Trigonal Pb3Hg2Se5 from first principles

This crystal was modelled from Cd3Hg2Se5 (R3m; itself made from CdSe by substitution) by replacing Cd by Pb.

We optimised the atoms and lattice with plane-wave r2SCAN in our DFT code, keeping the symmetry. We then ran G0W0@r2SCAN (VASP) on the result.

Computing times, on virtual CPUs of a shared AMD EPYC server
Method | k-points | One run
r2SCAN (our DFT code) | 6×6×6 | 2.7 min on 1 CPU
r2SCAN+rVV10 (our DFT code) | 6×6×6 | 47 s on 4 CPUs
HLE17 (VASP) | 6×6×6 | not given
HSE06 (VASP) | 4×4×4 | not given
HSE12 (VASP) | 4×4×4 | not given
G0W0@r2SCAN (VASP) | 3×3×3 | not given
One run is the wall time to compute the 10-atom cell from scratch, at fixed geometry with those k-points, plus any analysis of its bands, orbitals and charges, which differs between methods.

A machine-learned potential finds that this structure, once disturbed, distorts and gains at least 79 meV per atom. The G0W0@r2SCAN k-mesh misses a band edge, which was reached by a step of 0.15 eV along the r2SCAN bands. Spin-orbit coupling is left out of the properties listed below, though the crystal holds Hg and Pb.

{"space_group": "R3m (No. 160, hexagonal axes)", "abc_angstrom": [4.362, 4.362, 63.998], "angles": [90, 90, 120], "sites": [["Se", "3a", 0, 0, 0.6561], ["Se", "3a", 0, 0, 0.2488], ["Se", "3a", 0, 0, 0.8427], ["Se", "3a", 0, 0, 0.4529], ["Se", "3a", 0, 0, 0.0458], ["Pb", "3a", 0, 0, 0.6044], ["Pb", "3a", 0, 0, 0.1978], ["Pb", "3a", 0, 0, 0.401], ["Hg", "3a", 0, 0, 0.0018], ["Hg", "3a", 0, 0, 0.7987]]}

Property | Method and value
Band gap (eV) | r2SCAN gives 0.63, G0W0@r2SCAN gives 0.94
Formation energy (eV/atom) | r2SCAN gives −0.359
Volume per atom (Å³) | r2SCAN gives 35.15
Harmonic-mean electron mass (m_e) | r2SCAN gives 0.153

In r2SCAN the gap is indirect; the valence edge is mainly Se p; the conduction edge is mainly Hg s and Se p. Local-orbital optB88-vdW in the program CP2K disagrees on the band gap, giving 0.28 eV. LDA in the program VASP disagrees on the band gap, giving 0.28 eV.

At 0 K, r2SCAN finds a vibration that is very soft or unstable.